Relaxed structures: PtBi

In PtBi, every Bi atom was replaced by Sb or Pb. Each began in the structure of PtBi, and the atoms and the lattice relaxed within its symmetry.

PtBi (P63/mmc), relaxed in PBE (VASP):
{"group": "P6_3/mmc", "cell": {"a": 4.431, "c": 5.565}, "sites": [["Bi", "2c", "1/3", "2/3", 0.25], ["Pt", "2a", 0, 0, 0]]}

PtBi (P63/mmc), relaxed in RPBE (GPAW):
{"group": "P6_3/mmc", "cell": {"a": 4.452, "c": 5.613}, "sites": [["Bi", "2c", "1/3", "2/3", 0.25], ["Pt", "2a", 0, 0, 0]]}

PtSb (P63/mmc), relaxed in PBE (VASP):
{"group": "P6_3/mmc", "cell": {"a": 4.218, "c": 5.556}, "sites": [["Pt", "2a", 0, 0, 0], ["Sb", "2c", "1/3", "2/3", 0.25]]}

PtSb (P63/mmc), relaxed in RPBE (GPAW):
{"group": "P6_3/mmc", "cell": {"a": 4.24, "c": 5.598}, "sites": [["Pt", "2a", 0, 0, 0], ["Sb", "2c", "1/3", "2/3", 0.25]]}

PtPb (P63/mmc), relaxed in PBE (VASP):
{"group": "P6_3/mmc", "cell": {"a": 4.385, "c": 5.555}, "sites": [["Pb", "2c", "1/3", "2/3", 0.25], ["Pt", "2a", 0, 0, 0]]}

PtPb (P63/mmc), relaxed in RPBE (GPAW):
{"group": "P6_3/mmc", "cell": {"a": 4.413, "c": 5.593}, "sites": [["Pb", "2c", "1/3", "2/3", 0.25], ["Pt", "2a", 0, 0, 0]]}

PtSb (P63/mmc), held on the lattice of PtBi, relaxed in PBE (VASP):
{"group": "P6_3/mmc", "cell": {"a": 4.431, "c": 5.565}, "sites": [["Pt", "2a", 0, 0, 0], ["Sb", "2c", "1/3", "2/3", 0.25]]}

PtSb (P63/mmc), held on the lattice of PtBi, relaxed in RPBE (GPAW):
{"group": "P6_3/mmc", "cell": {"a": 4.452, "c": 5.612}, "sites": [["Pt", "2a", 0, 0, 0], ["Sb", "2c", "1/3", "2/3", 0.25]]}

PtSb (P63/mmc), held on the lattice of PtBi, relaxed in r2SCAN (VASP):
{"group": "P6_3/mmc", "cell": {"a": 4.386, "c": 5.537}, "sites": [["Pt", "2a", 0, 0, 0], ["Sb", "2c", "1/3", "2/3", 0.25]]}
